Crystal record: V9Mn3B8 (P2/m)

The starting structure is that of V9Cr3B8 (P2/m), with Cr replaced by Mn.

Method
VASP relaxed the atoms and the lattice in PBE, with PBE PAW potentials (B, V_pv, Mn_pv), a 520 eV cutoff, Gaussian smearing of 0.1 eV and 5×9×3 k-points along the computed cell's own vectors. The spins are collinear and spin–orbit coupling is left out, so no moment has an orbital part. An atom's moment is the part within a sphere round it, so the atoms' moments needn't add up to the cell's.

Computing times, on virtual CPUs of a shared server
Method | k-points | Work | Runs | Total CPU time
PBE (VASP) | 5×9×3 | 1 cell of 20 atoms, relaxed | 4 | 3 h
A total includes any relaxation, mostly from another method's geometry, and further runs for band edges, spin states, other properties or references, whose cells and meshes can differ.

The PBE formation energy is against the pure elements, each relaxed by the same method, and has no fitted corrections. In a test on known compounds, such values lay typically 0.05 eV per atom from measured enthalpies, and over 0.18 in one case of ten. It doesn't show whether the crystal is stable against other compounds.

Structure
The crystal is monoclinic, P2/m (No. 10), with a = 5.614 Å, b = 3.017 Å, c = 11.222 Å, β = 90.0°. These and the sites are of the conventional cell, and the computed one has 20 atoms.

Element | Site | Position | Spin moment in PBE (μB)
B | 2m | 0.6151, 0, 0.1961 | 0.00
B | 2m | 0.3866, 0, 0.3091 | 0.00
B | 2m | 0.1112, 0, 0.0579 | 0.00
B | 2m | 0.1140, 0, 0.5568 | 0.00
V | 2n | 0.8227, 1/2, 0.0898 | 0.00
V | 2n | 0.1766, 1/2, 0.4118 | 0.00
V | 2n | 0.3211, 1/2, 0.1628 | 0.00
V | 2n | 0.3231, 1/2, 0.6602 | 0.00
V | 1d | 1/2, 0, 0 | 0.00
Mn | 1g | 1/2, 0, 1/2 | 0.00
Mn | 2m | 0.0011, 0, 0.7479 | 0.00

Results
Net spin moment of the 20-atom cell: PBE gives 0.00 μB
Formation energy: PBE gives −0.702 eV/atom
Volume: PBE gives 9.50 Å³ per atom

In PBE the state given has no atom with a moment of 0.1 μB or more, and no gap or one of under 0.1 eV. Its spins started with sizes of 2.5 μB on V and 4 μB on Mn. The crystal was first relaxed from a start with parallel spins, and two other patterns of signs were then tried at that geometry. Both ended with much the same moments as the first. An order that wasn't tried may lie lower. The relaxation kept the symmetry of the atoms and their starting spins. Any distortions of under 0.02 Å were then averaged out.